Relaxed structures: Fe3CoNi2

In Fe3CoNi2, every Ni atom was replaced by Mn, Cu, Pd or Pt. Each began in the structure of Fe3CoNi2, and the atoms and the lattice relaxed within its symmetry.

Fe3CoNi2 (P3m1), spin-polarized, relaxed in PBEsol (VASP):
{"group": "P3m1", "cell": {"a": 2.447, "c": 12.2}, "sites": [["Co", "1b", "1/3", "2/3", 0.7516], ["Fe", "1b", "1/3", "2/3", 0.0855], ["Fe", "1c", "2/3", "1/3", 0.5824], ["Fe", "1c", "2/3", "1/3", 0.9131], ["Ni", "1b", "1/3", "2/3", 0.4173], ["Ni", "1c", "2/3", "1/3", 0.2502]]}
